Relaxed structures: Bi3SbS6

One point defect at a time was put into a sheet of Bi3SbS6: S vacancy (site 3 of 6); Bi vacancy (site 3 of 3). The perfect cell has 30 atoms. Its lattice was held, and the atoms relaxed.

A neutral S vacancy (site 3 of 6) in a sheet of Bi3SbS6, 30-atom cell, relaxed in PBE:
29
Lattice="10.6416 0 0 0 11.99 0 0 0 18.5172" pbc="T T F"
S 3.488 4.945 6.537
S 3.488 9.043 6.537
S 3.349 0.999 6.596
S 0.309 6.994 7.528
Bi 5.017 6.994 7.537
S 0.249 2.98 7.604
Bi 4.931 2.979 7.551
S 0.249 11.009 7.604
Bi 4.931 11.01 7.551
Bi 1.589 0.999 8.719
Bi 1.593 4.982 8.675
Bi 1.593 9.006 8.675
S 6.856 4.987 8.763
S 6.856 9.001 8.763
S 3.82 6.994 9.812
Sb 8.937 6.994 9.793
Sb 8.882 2.92 9.894
S 3.819 2.984 9.853
S 3.819 11.004 9.853
Sb 8.882 11.069 9.894
Bi 5.818 0.999 10.816
S 10.252 4.975 10.8
S 10.252 9.013 10.8
S 10.233 0.999 10.966
Bi 5.719 4.986 11.049
Bi 5.719 9.003 11.049
S 7.391 6.994 11.906
S 7.354 2.991 11.955
S 7.354 10.997 11.955

A neutral Bi vacancy (site 3 of 3) in a sheet of Bi3SbS6, 30-atom cell, spin-polarized, relaxed in PBE:
29
Lattice="10.6416 0 0 0 11.99 0 0 0 18.5172" pbc="T T F"
S 3.084 8.978 6.445
S 3.027 0.799 6.468
S 3.064 5.192 6.463
Bi 4.675 6.992 7.191
Bi 4.643 10.994 7.173
S 0.377 2.986 7.733
S 10.455 7.005 7.934
S 10.63 11.055 7.946
S 7.295 0.67 8.721
Bi 1.818 1.055 8.767
Bi 1.921 4.865 8.772
S 7.281 5.368 8.758
Bi 1.398 8.948 8.849
S 7.44 8.923 8.917
S 3.877 7.081 9.658
S 3.896 10.891 9.651
Sb 9.035 3.043 9.845
S 3.803 3.088 9.842
Sb 8.947 6.95 9.979
Sb 8.965 11.152 10.003
Bi 5.738 1.012 10.785
Bi 5.675 4.95 10.792
S 10.202 5.019 11.022
Bi 5.841 8.998 10.95
S 10.245 1.133 11.056
S 10.331 8.784 11.066
S 7.221 2.998 11.833
S 7.377 7.007 11.972
S 7.225 11.064 12.045
